Tetragonal SnHg3S4 from first principles

This crystal was modelled from SnGe3Se4 (Pm; itself made from GeSe by substitution) by replacing Se by S, then replacing Ge by Hg.

Method
VASP relaxed the cell in rev-vdW-DF2, with PBE PAW potentials (S, Sn_d, Hg), a 500 eV cutoff, Gaussian smearing of 0.1 eV.

Computing times, on virtual CPUs of a shared server
Method | k-points | One run
rev-vdW-DF2 (VASP) | 8×9×3 | 2.7 min on 2 CPUs
r2SCAN+rVV10 (VASP) | 8×9×3 | 7.3 min on 2 CPUs
One run is the wall time to compute the 8-atom cell from scratch, at fixed geometry with those k-points, plus any analysis of its bands, orbitals and charges, which differs between methods.

An atom moved by 1.0 Å as the cell relaxed, so its bonds may not be those that it was built with. A machine-learned potential finds that this structure, once disturbed, distorts and gains at least 29 meV per atom. The density of states is a broadened average over interpolated bands, and can be 20% or more from the value at the Fermi level itself. The formation energy's elemental references include the S8 molecule.

Properties
Formation energy (eV/atom): rev-vdW-DF2 gives −0.231
Volume per atom (Å³): rev-vdW-DF2 gives 21.81
Density of states at E_F (states/eV per atom): rev-vdW-DF2 gives 0.26

It has no band gap in rev-vdW-DF2. Local-orbital LDA in the program SIESTA disagrees on the formation energy, giving −0.423 eV/atom.

Structure
The crystal is tetragonal (P4/mmm). Its primitive cell in POSCAR format:
SnHg3S4
1.0
-3.9358 0 0.0006
0 3.9358 0
-0.0018 0 -11.2618
Hg S Sn
3 4 1
Direct
0.75 0.5 0.8681
0.25 0 0.625
0.75 0.5 0.3819
0.75 0.5 0.125
0.25 0 0.879
0.25 0 0.371
0.75 0.5 0.625
0.25 0 0.125